Monoclinic MnCoSb6 from first principles

The starting structure is that of FeSb3 (Im-3), with Fe replaced by equal parts of Mn and Co in one ordered arrangement.

How was it computed?
The DFT code relaxed the cell in PBEsol, with the DFT code's soft PAW datasets, plane waves to 420 eV, Gaussian smearing of 0.1 eV. That geometry also served for r2SCAN. A copy was also relaxed with the machine-learned potential PET-OMat-S.

Computing times, on virtual CPUs of a shared Intel Xeon (Granite Rapids) server
Method | k-points | One run
PBEsol | 5×5×5 | 1.8 min on 12 CPUs
r2SCAN | 5×5×5 | 2.8 min on 8 CPUs
PET-OMat-S | n/a | under 1 s on 1 CPU
One run is the wall time to compute the 16-atom cell from scratch, at fixed geometry with those k-points, plus any analysis of its bands, orbitals and charges, which differs between methods.

The formation energy's elemental references include antiferromagnetic fcc Mn. Bulk MnCoSb6 was computed with parallel spins. At its relaxed geometry under PBEsol, one antiparallel start ends within 15 meV per magnetic atom, so the true order is left open.

What does the calculation predict?
Formation energy (eV/atom): PBEsol gives −0.095, PET-OMat-S gives −0.083
Spin moment per atom (μB): PBEsol gives 0.25, r2SCAN gives 0.25
Volume per atom (Å³): PBEsol gives 23.51, PET-OMat-S gives 24.71
Bulk modulus (GPa): PET-OMat-S gives 62

It has no band gap in PBEsol.

What is known of its stability?
At 0 K, PET-OMat-S finds no imaginary vibration in a supercell of 64 atoms.

Where are the atoms?
data_MnCoSb6
_symmetry_space_group_name_H-M 'C2/m'
_symmetry_Int_Tables_number 12
_cell_length_a 12.798
_cell_length_b 9.089
_cell_length_c 9.089
_cell_angle_alpha 90
_cell_angle_beta 134.63
_cell_angle_gamma 90
loop_
_atom_site_label
_atom_site_fract_x
_atom_site_fract_y
_atom_site_fract_z
Mn1 0.25 0.25 0
Co1 0.25 0.25 0.5
Sb1 0.1586 0.3339 0.163
Sb2 0.3393 0 0.1811
Sb3 0.0042 0.1586 0.339
Sb4 0.3299 0 0.4896